FeC2N2Se2 (C2/m)

This crystal was built from FeC2N2S2 (C2/m) by replacing S by Se.

Method
Our DFT code relaxed the cell in r2SCAN+rVV10, with our DFT code's soft PAW datasets, plane waves to 500 eV, Gaussian smearing of 0.1 eV. That geometry also served for the hybrid HSE06 (our DFT code). A copy was also relaxed with rVV10 (our DFT code).

Computing times, on virtual CPUs of a shared AMD EPYC server
Method | k-points | One run
r2SCAN+rVV10 (our DFT code) | 11×11×6 | 1.8 min on 2 CPUs
rVV10 (our DFT code) | 11×11×6 | 2.5 min on 1 CPU
r2SCAN (our DFT code) | 11×11×6 | 86 s on 2 CPUs
OFR2 (VASP) | 11×11×6 | not given
HSE06 (our DFT code) | 6×6×4 | 70 s on 4 CPUs
PBEsol+DMFT (w2dynamics) | 10×10×6 | not given
One run is the wall time to compute the 7-atom cell from scratch, at fixed geometry with those k-points, plus any analysis of its bands, orbitals and charges, which differs between methods. DMFT's k-points and times are for primitive cells, which can have fewer atoms, and one run covers its bands and all the iterations of its loop.

The formation energy's elemental references include diamond-cubic C. Bulk FeC2N2Se2 was computed with parallel spins. At its relaxed geometry under rVV10, the lower of two antiparallel starts ends about 50 meV per magnetic atom lower, so the moment, gap and stability given are not the ground state's. A review of the runs doubts the band gap and formation energy from OFR2 (VASP), as the run may have ended in a false, metastable or unconverged electronic or spin state.

Structure
The crystal is monoclinic (C2/m). Its primitive cell in fractional coordinates:
a, b, c = 5.727, 5.727, 6.216 Å; α, β, γ = 99.89°, 99.89°, 39.14°
C 0.2427 0.2427 0.7874
C 0.7573 0.7573 0.2126
N 0.1446 0.1446 0.8411
N 0.8554 0.8554 0.1589
Se 0.3964 0.3964 0.7154
Se 0.6036 0.6036 0.2846
Fe 0 0 0

Properties
Method | Band gap (eV) | Formation energy (eV/atom) | Spin moment per atom (μB) | Volume per atom (Å³)
r2SCAN+rVV10 | 0.48 | 0.214 | 0.57 | 18.08
HSE06 | 2.47 | n/a | 0.57 | n/a
rVV10 | 0.00 | 0.272 | 0.57 | 18.35

In r2SCAN+rVV10 the valence edge is mainly Fe d; the conduction edge is mainly Fe d. Local-orbital LDA in the program CP2K has no result, as it didn't converge within the allowed steps. Dynamical mean-field theory (PBEsol+DMFT in w2dynamics; U = 7.2 eV and J = 0.82 eV on Fe d; a static U of 6 eV on N p and 3 eV on Se p) describes the paramagnet at 600 K. Such results depend on U and J, and a gap is typically 0.6 eV off. The paramagnet is an insulator, whose states are 79% Fe d just below the gap and 63% just above. It has a gap of about 1.7 eV and unscreened d moments of up to 3.8 μB.

Stability
At 0 K, r2SCAN+rVV10 finds no imaginary vibration at the zone centre. In r2SCAN+rVV10 it is unstable against its elements.